Monoclinic Sc4Zn2SeS from first principles

This crystal was built from Sc2CuS (Cmcm) by replacing Cu by Zn, then making a 2 + 2 superlattice of S and Se (001) planes (on the ordered crystal's own axes).

r2SCAN: meta-GGA DFT (VASP), gave the structure
PBEsol: plane-wave DFT (VASP), relaxed for itself
PET-MAD-S 1.6: machine-learned potential, relaxed for itself

Computing times, on virtual CPUs of a shared Intel Xeon server
Method | k-points | One run
r2SCAN (VASP) | 9×5×9 | 13 min on 16 CPUs
PBEsol (VASP) | 9×5×9 | 3.9 min on 16 CPUs
PET-MAD-S 1.6 | n/a | under 1 s on 1 CPU
One run is the wall time to compute the 16-atom cell from scratch, at fixed geometry with those k-points, plus any analysis of its bands, orbitals and charges, which differs between methods.

The formation energy's elemental references include the S8 molecule. The density of states is a broadened average over interpolated bands, and can be 20% or more from the value at the Fermi level itself.

The crystal is monoclinic (C2/m). Its primitive cell in fractional coordinates:
a, b, c = 3.751, 7.778, 10.711 Å; α, β, γ = 90.16°, 79.92°, 90°
Se 0.8067 0.3745 0.3866
Se 0.1933 0.6255 0.6134
S 0.808 0.8766 0.3841
S 0.192 0.1234 0.6159
Sc 0.9311 0.3743 0.1378
Sc 0.9298 0.8771 0.1404
Sc 0.0702 0.1229 0.8596
Sc 0.0689 0.6257 0.8622
Sc 0.6784 0.3597 0.6432
Sc 0.6832 0.8882 0.6337
Sc 0.3168 0.1118 0.3663
Sc 0.3216 0.6403 0.3568
Zn 0.5403 0.3748 0.9194
Zn 0.5402 0.8747 0.9196
Zn 0.4598 0.1253 0.0804
Zn 0.4597 0.6252 0.0806

At 0 K, PET-MAD-S 1.6 finds no imaginary vibration in a supercell of 32 atoms.

Property | r2SCAN | PBEsol | PET-MAD-S 1.6
Formation energy (eV/atom) | −1.184 | −1.093 | −1.173
Volume per atom (Å³) | 19.23 | 18.62 | 19.28
Bulk modulus (GPa) | n/a | n/a | 77
Density of states within 0.4 eV of E_F (states/eV per atom) | 0.59 | 0.64 | n/a

It has no band gap in r2SCAN, and the states at the Fermi level are mainly Sc d.